Relaxed structures: Hf2S

In Hf2S, one Hf atom in 16 was replaced by Y, La or Au. All runs used one cell of 24 atoms, in which the atoms and the lattice relaxed.

Hf2S (P63/mmc), relaxed in HISS (our DFT code):
{"group": "P6_3/mmc", "cell": {"a": 3.375, "c": 11.728}, "sites": [["Hf", "4f", "1/3", "2/3", 0.1005], ["S", "2b", 0, 0, 0.25]]}

Y substituting for Hf in Hf2S (P63/mmc), 1 in 16, relaxed in r2SCAN (our DFT code):
{"group": "P3m1", "cell": {"a": 6.803, "c": 11.823}, "sites": [["Hf", "1a", 0, 0, 0.401], ["Hf", "1c", "2/3", "1/3", 0.5996], ["Hf", "1c", "2/3", "1/3", 0.9006], ["Hf", "3d", 0.0005, 0.5003, 0.402], ["Hf", "3d", 0.0012, 0.5006, 0.0984], ["Hf", "3d", 0.1662, 0.3324, 0.5995], ["Hf", "3d", 0.1691, 0.3383, 0.8963], ["S", "1b", "1/3", "2/3", 0.2494], ["S", "1b", "1/3", "2/3", 0.7466], ["S", "3d", 0.3346, 0.1673, 0.7485], ["S", "3d", 0.3406, 0.1703, 0.2558], ["Y", "1a", 0, 0, 0.101]]}

Y substituting for Hf in Hf2S (P63/mmc), 1 in 16, relaxed in PBEsol (our DFT code):
{"group": "P3m1", "cell": {"a": 6.73, "c": 11.736}, "sites": [["Hf", "1a", 0, 0, 0.3997], ["Hf", "1c", "2/3", "1/3", 0.6007], ["Hf", "1c", "2/3", "1/3", 0.8994], ["Hf", "3d", 0.0005, 0.5002, 0.1001], ["Hf", "3d", 0.001, 0.5005, 0.4009], ["Hf", "3d", 0.166, 0.3319, 0.6008], ["Hf", "3d", 0.1696, 0.3393, 0.8952], ["S", "1b", "1/3", "2/3", 0.2494], ["S", "1b", "1/3", "2/3", 0.7461], ["S", "3d", 0.3346, 0.1673, 0.7489], ["S", "3d", 0.3405, 0.1702, 0.2553], ["Y", "1a", 0, 0, 0.1012]]}

Y substituting for Hf in Hf2S (P63/mmc), 1 in 16, relaxed in SG4 (VASP):
{"group": "P3m1", "cell": {"a": 6.717, "c": 11.733}, "sites": [["Hf", "1a", 0, 0, 0.3992], ["Hf", "1c", "2/3", "1/3", 0.6014], ["Hf", "1c", "2/3", "1/3", 0.8988], ["Hf", "3d", 0.0004, 0.5002, 0.1008], ["Hf", "3d", 0.001, 0.5005, 0.4002], ["Hf", "3d", 0.166, 0.3319, 0.6014], ["Hf", "3d", 0.1696, 0.3393, 0.8946], ["S", "1b", "1/3", "2/3", 0.2495], ["S", "1b", "1/3", "2/3", 0.7461], ["S", "3d", 0.3347, 0.1673, 0.749], ["S", "3d", 0.3405, 0.1703, 0.2551], ["Y", "1a", 0, 0, 0.1014]]}

Y substituting for Hf in Hf2S (P63/mmc), 1 in 16, relaxed in HSE06 (our DFT code):
{"group": "P3m1", "cell": {"a": 6.798, "c": 11.832}, "sites": [["Hf", "1a", 0, 0, 0.4007], ["Hf", "1c", "2/3", "1/3", 0.5998], ["Hf", "1c", "2/3", "1/3", 0.9003], ["Hf", "3d", 0.0003, 0.5001, 0.4017], ["Hf", "3d", 0.0013, 0.5006, 0.0986], ["Hf", "3d", 0.1663, 0.3326, 0.5997], ["Hf", "3d", 0.1688, 0.3375, 0.8964], ["S", "1b", "1/3", "2/3", 0.2496], ["S", "1b", "1/3", "2/3", 0.747], ["S", "3d", 0.3346, 0.1673, 0.7485], ["S", "3d", 0.3405, 0.1702, 0.2554], ["Y", "1a", 0, 0, 0.1015]]}

Y substituting for Hf in Hf2S (P63/mmc), 1 in 16, relaxed in HISS (our DFT code):
{"group": "P3m1", "cell": {"a": 6.785, "c": 11.818}, "sites": [["Hf", "1a", 0, 0, 0.401], ["Hf", "1c", "2/3", "1/3", 0.5997], ["Hf", "1c", "2/3", "1/3", 0.9006], ["Hf", "3d", 0, 0.5, 0.4019], ["Hf", "3d", 0.0016, 0.5008, 0.0982], ["Hf", "3d", 0.1663, 0.3327, 0.5995], ["Hf", "3d", 0.1686, 0.3372, 0.8967], ["S", "1b", "1/3", "2/3", 0.2498], ["S", "1b", "1/3", "2/3", 0.7471], ["S", "3d", 0.3346, 0.1673, 0.7484], ["S", "3d", 0.3405, 0.1703, 0.2554], ["Y", "1a", 0, 0, 0.1015]]}

La substituting for Hf in Hf2S (P63/mmc), 1 in 16, relaxed in r2SCAN (our DFT code):
{"group": "P3m1", "cell": {"a": 6.826, "c": 11.921}, "sites": [["Hf", "1a", 0, 0, 0.402], ["Hf", "1c", "2/3", "1/3", 0.5996], ["Hf", "1c", "2/3", "1/3", 0.9016], ["Hf", "3d", 0.0009, 0.5005, 0.4039], ["Hf", "3d", 0.004, 0.502, 0.0981], ["Hf", "3d", 0.1657, 0.3314, 0.5997], ["Hf", "3d", 0.1715, 0.3431, 0.8921], ["La", "1a", 0, 0, 0.0979], ["S", "1b", "1/3", "2/3", 0.2488], ["S", "1b", "1/3", "2/3", 0.7439], ["S", "3d", 0.3364, 0.1682, 0.7473], ["S", "3d", 0.3452, 0.1726, 0.2609]]}

La substituting for Hf in Hf2S (P63/mmc), 1 in 16, relaxed in PBEsol (our DFT code):
{"group": "P3m1", "cell": {"a": 6.744, "c": 11.836}, "sites": [["Hf", "1a", 0, 0, 0.4005], ["Hf", "1c", "2/3", "1/3", 0.6004], ["Hf", "1c", "2/3", "1/3", 0.9005], ["Hf", "3d", 0.0017, 0.5008, 0.4027], ["Hf", "3d", 0.0026, 0.5013, 0.1011], ["Hf", "3d", 0.1653, 0.3306, 0.6009], ["Hf", "3d", 0.1728, 0.3456, 0.8907], ["La", "1a", 0, 0, 0.0966], ["S", "1b", "1/3", "2/3", 0.2493], ["S", "1b", "1/3", "2/3", 0.7426], ["S", "3d", 0.3365, 0.1683, 0.7481], ["S", "3d", 0.3442, 0.1721, 0.2599]]}

La substituting for Hf in Hf2S (P63/mmc), 1 in 16, relaxed in SG4 (VASP):
{"group": "P3m1", "cell": {"a": 6.73, "c": 11.833}, "sites": [["Hf", "1a", 0, 0, 0.3999], ["Hf", "1c", "2/3", "1/3", 0.6009], ["Hf", "1c", "2/3", "1/3", 0.9], ["Hf", "3d", 0.0015, 0.5008, 0.4021], ["Hf", "3d", 0.0025, 0.5012, 0.1021], ["Hf", "3d", 0.1653, 0.3306, 0.6014], ["Hf", "3d", 0.1727, 0.3454, 0.8903], ["La", "1a", 0, 0, 0.0967], ["S", "1b", "1/3", "2/3", 0.2496], ["S", "1b", "1/3", "2/3", 0.7427], ["S", "3d", 0.3367, 0.1683, 0.7481], ["S", "3d", 0.344, 0.172, 0.2595]]}

La substituting for Hf in Hf2S (P63/mmc), 1 in 16, relaxed in HSE06 (our DFT code):
{"group": "P3m1", "cell": {"a": 6.826, "c": 11.927}, "sites": [["Hf", "1a", 0, 0, 0.4017], ["Hf", "1c", "2/3", "1/3", 0.5998], ["Hf", "1c", "2/3", "1/3", 0.901], ["Hf", "3d", 0.0006, 0.5003, 0.4036], ["Hf", "3d", 0.0037, 0.5018, 0.0981], ["Hf", "3d", 0.1659, 0.3318, 0.5999], ["Hf", "3d", 0.1708, 0.3417, 0.8924], ["La", "1a", 0, 0, 0.0994], ["S", "1b", "1/3", "2/3", 0.249], ["S", "1b", "1/3", "2/3", 0.7445], ["S", "3d", 0.3364, 0.1682, 0.7473], ["S", "3d", 0.3456, 0.1728, 0.2603]]}

La substituting for Hf in Hf2S (P63/mmc), 1 in 16, relaxed in HISS (our DFT code):
{"group": "P3m1", "cell": {"a": 6.815, "c": 11.913}, "sites": [["Hf", "1a", 0, 0, 0.402], ["Hf", "1c", "2/3", "1/3", 0.5998], ["Hf", "1c", "2/3", "1/3", 0.9012], ["Hf", "3d", 0.0002, 0.5001, 0.4038], ["Hf", "3d", 0.004, 0.502, 0.0974], ["Hf", "3d", 0.166, 0.332, 0.5996], ["Hf", "3d", 0.1705, 0.341, 0.8927], ["La", "1a", 0, 0, 0.0997], ["S", "1b", "1/3", "2/3", 0.2491], ["S", "1b", "1/3", "2/3", 0.7448], ["S", "3d", 0.3363, 0.1682, 0.7471], ["S", "3d", 0.3459, 0.173, 0.2605]]}

Au substituting for Hf in Hf2S (P63/mmc), 1 in 16, relaxed in r2SCAN (our DFT code):
{"group": "P3m1", "cell": {"a": 6.744, "c": 11.817}, "sites": [["Au", "1a", 0, 0, 0.067], ["Hf", "1a", 0, 0, 0.3994], ["Hf", "1c", "2/3", "1/3", 0.6022], ["Hf", "1c", "2/3", "1/3", 0.8972], ["Hf", "3d", 0.1663, 0.3325, 0.6009], ["Hf", "3d", 0.1682, 0.3365, 0.8992], ["Hf", "3d", 0.501, 0.0021, 0.4022], ["Hf", "3d", 0.5047, 0.0093, 0.1003], ["S", "1b", "1/3", "2/3", 0.2479], ["S", "1b", "1/3", "2/3", 0.749], ["S", "3d", 0.331, 0.1655, 0.7515], ["S", "3d", 0.3398, 0.1699, 0.2583]]}

Au substituting for Hf in Hf2S (P63/mmc), 1 in 16, relaxed in PBEsol (our DFT code):
{"group": "P3m1", "cell": {"a": 6.662, "c": 11.742}, "sites": [["Au", "1a", 0, 0, 0.0713], ["Hf", "1a", 0, 0, 0.3992], ["Hf", "1c", "2/3", "1/3", 0.6028], ["Hf", "1c", "2/3", "1/3", 0.8959], ["Hf", "3d", 0.1663, 0.3325, 0.6018], ["Hf", "3d", 0.1678, 0.3357, 0.8984], ["Hf", "3d", 0.5007, 0.0013, 0.401], ["Hf", "3d", 0.5054, 0.0108, 0.1015], ["S", "1b", "1/3", "2/3", 0.2473], ["S", "1b", "1/3", "2/3", 0.7491], ["S", "3d", 0.3311, 0.1655, 0.7513], ["S", "3d", 0.3394, 0.1697, 0.2573]]}

Au substituting for Hf in Hf2S (P63/mmc), 1 in 16, relaxed in SG4 (VASP):
{"group": "P3m1", "cell": {"a": 6.647, "c": 11.743}, "sites": [["Au", "1a", 0, 0, 0.0722], ["Hf", "1a", 0, 0, 0.3988], ["Hf", "1c", "2/3", "1/3", 0.6032], ["Hf", "1c", "2/3", "1/3", 0.8954], ["Hf", "3d", 0.1663, 0.3327, 0.6023], ["Hf", "3d", 0.1674, 0.3349, 0.8982], ["Hf", "3d", 0.5007, 0.0014, 0.4005], ["Hf", "3d", 0.5054, 0.0107, 0.102], ["S", "1b", "1/3", "2/3", 0.2474], ["S", "1b", "1/3", "2/3", 0.7494], ["S", "3d", 0.331, 0.1655, 0.7513], ["S", "3d", 0.3393, 0.1697, 0.2569]]}

Au substituting for Hf in Hf2S (P63/mmc), 1 in 16, relaxed in r2SCAN+SOC (our DFT code):
{"group": "P3m1", "cell": {"a": 6.739, "c": 11.804}, "sites": [["Au", "1a", 0, 0, 0.066], ["Hf", "1a", 0, 0, 0.3993], ["Hf", "1c", "2/3", "1/3", 0.6023], ["Hf", "1c", "2/3", "1/3", 0.8972], ["Hf", "3d", 0.1663, 0.3325, 0.6011], ["Hf", "3d", 0.1684, 0.3368, 0.8992], ["Hf", "3d", 0.501, 0.002, 0.4021], ["Hf", "3d", 0.5046, 0.0093, 0.1007], ["S", "1b", "1/3", "2/3", 0.2479], ["S", "1b", "1/3", "2/3", 0.7489], ["S", "3d", 0.331, 0.1655, 0.7516], ["S", "3d", 0.3398, 0.1699, 0.2582]]}

Au substituting for Hf in Hf2S (P63/mmc), 1 in 16, relaxed in HSE06 (our DFT code):
{"group": "P3m1", "cell": {"a": 6.737, "c": 11.846}, "sites": [["Au", "1a", 0, 0, 0.071], ["Hf", "1a", 0, 0, 0.3992], ["Hf", "1c", "2/3", "1/3", 0.6022], ["Hf", "1c", "2/3", "1/3", 0.8966], ["Hf", "3d", 0.1664, 0.3329, 0.601], ["Hf", "3d", 0.1667, 0.3334, 0.899], ["Hf", "3d", 0.5012, 0.0024, 0.402], ["Hf", "3d", 0.5044, 0.0088, 0.0999], ["S", "1b", "1/3", "2/3", 0.248], ["S", "1b", "1/3", "2/3", 0.7495], ["S", "3d", 0.3307, 0.1653, 0.751], ["S", "3d", 0.3402, 0.1701, 0.2582]]}

Au substituting for Hf in Hf2S (P63/mmc), 1 in 16, relaxed in HISS (our DFT code):
{"group": "P3m1", "cell": {"a": 6.726, "c": 11.831}, "sites": [["Au", "1a", 0, 0, 0.071], ["Hf", "1a", 0, 0, 0.399], ["Hf", "1c", "2/3", "1/3", 0.602], ["Hf", "1c", "2/3", "1/3", 0.8968], ["Hf", "3d", 0.1665, 0.3329, 0.6007], ["Hf", "3d", 0.1666, 0.3331, 0.8991], ["Hf", "3d", 0.5013, 0.0026, 0.4023], ["Hf", "3d", 0.504, 0.008, 0.0997], ["S", "1b", "1/3", "2/3", 0.2484], ["S", "1b", "1/3", "2/3", 0.7495], ["S", "3d", 0.3307, 0.1653, 0.7509], ["S", "3d", 0.3405, 0.1702, 0.2584]]}
